Relaxed structures: Be2TaVC2

Biaxial strain was applied to Be2TaVC2 in the (10-10) plane. Positive strain is tensile. Indices refer to the conventional cell of the ordered crystal (P-6m2). The atoms and the rest of the lattice relaxed, so that the only stress is the imposed one.

Be2TaVC2 (P-6m2), -0.75% biaxial strain in the (10-10) plane, relaxed in PBEsol (GPAW):
{"group": "Amm2", "cell": {"a": 6.215, "b": 3.053, "c": 5.355}, "sites": [["Be", "4c", 0.2304, 0, 0.667], ["C", "4c", 0.247, 0, 0.3346], ["Ta", "2b", 0.5, 0, 0.9997], ["V", "2a", 0, 0, 0.9971]]}

Be2TaVC2 (P-6m2), +0.75% biaxial strain in the (10-10) plane, relaxed in PBEsol (GPAW):
{"group": "Amm2", "cell": {"a": 6.309, "b": 3.1, "c": 5.304}, "sites": [["Be", "4c", 0.2312, 0, 0.6664], ["C", "4c", 0.2482, 0, 0.3321], ["Ta", "2b", 0.5, 0, 0.0003], ["V", "2a", 0, 0, 0.0028]]}

Be2TaVC2 (P-6m2), +1.5% biaxial strain in the (10-10) plane, relaxed in PBEsol (GPAW):
{"group": "Amm2", "cell": {"a": 6.356, "b": 3.123, "c": 5.281}, "sites": [["Be", "4c", 0.2315, 0, 0.6661], ["C", "4c", 0.2488, 0, 0.3307], ["Ta", "2b", 0.5, 0, 0.0005], ["V", "2a", 0, 0, 0.0058]]}

Be2TaVC2 (P-6m2), +1.5% biaxial strain in the (10-10) plane, other dimensions held, relaxed in PBEsol (GPAW):
{"group": "Amm2", "cell": {"a": 6.356, "b": 3.123, "c": 5.329}, "sites": [["Be", "4c", 0.2316, 0, 0.6663], ["C", "4c", 0.2492, 0, 0.3317], ["Ta", "2b", 0.5, 0, 0.0003], ["V", "2a", 0, 0, 0.0037]]}
